TaSi3C2Ge2 (P-4m2)

This crystal was modelled from SnSi3C2Ge2 (P-4m2; itself made from SiGe by substitution) by replacing Sn by Ta.

r2SCAN: meta-GGA DFT (VASP), gave the structure
RPA@r2SCAN: random-phase approximation (VASP), at the r2SCAN geometry
PET-MAD-S 1.6: machine-learned potential, relaxed for itself

Computing times, on virtual CPUs of a shared Intel Xeon server
Method | k-points | One run
r2SCAN (VASP) | 11×11×3 | not given
r2SCAN (GPAW) | 11×11×3 | 3.6 min on 4 CPUs
mTASK (VASP) | 11×11×3 | not given
HSE06 (VASP) | 12×12×4 | not given
RPA@r2SCAN (VASP) | n/a | not given
PET-MAD-S 1.6 | n/a | under 1 s on 1 CPU
One run is the wall time to compute the 8-atom cell from scratch, at fixed geometry with those k-points, plus any analysis of its bands, orbitals and charges, which differs between methods. HSE06 (VASP) takes its exact exchange from every second k-point along each axis. The RPA's time for a cell covers about twenty starts of its program, on the primitive cell and several k-meshes, which count as one run.

A machine-learned potential finds that this structure, once disturbed, distorts and gains at least 55 meV per atom. The formation energy's elemental references include diamond-cubic C. The RPA's numerical error is about 5 meV per atom in a crystal with a clear gap and 15 in one without, or at times three times that, so it doesn't resolve smaller differences. The density of states is a broadened average over interpolated bands, and can be 20% or more from the value at the Fermi level itself.

The crystal is tetragonal (P-4m2). Its primitive cell in fractional coordinates:
a, b, c = 3.058, 3.058, 12.477 Å; α, β, γ = 90°, 90°, 90°
C 0 0.5 0.4122
C 0.5 0 0.5878
Si 0 0 0.6748
Si 0 0 0.3252
Si 0.5 0.5 0.5
Ge 0 0.5 0.8237
Ge 0.5 0 0.1763
Ta 0.5 0.5 0

Method | Formation energy (eV/atom) | Volume per atom (Å³) | Bulk modulus (GPa) | Density of states at E_F (states/eV per atom)
r2SCAN | 0.155 | 14.59 | n/a | 0.32
RPA@r2SCAN | 0.175 | n/a | n/a | n/a
PET-MAD-S 1.6 | 0.120 | 14.46 | 147 | n/a

It has no band gap in r2SCAN. It has none in HSE06 either. The tight-binding model GFN1-xTB has no result, as its cell changes shape by over a third as it relaxes.

At 0 K, PET-MAD-S 1.6 finds it unstable, with imaginary vibration in a supercell of 32 atoms (down to 47i cm⁻¹). In r2SCAN it is unstable against its elements.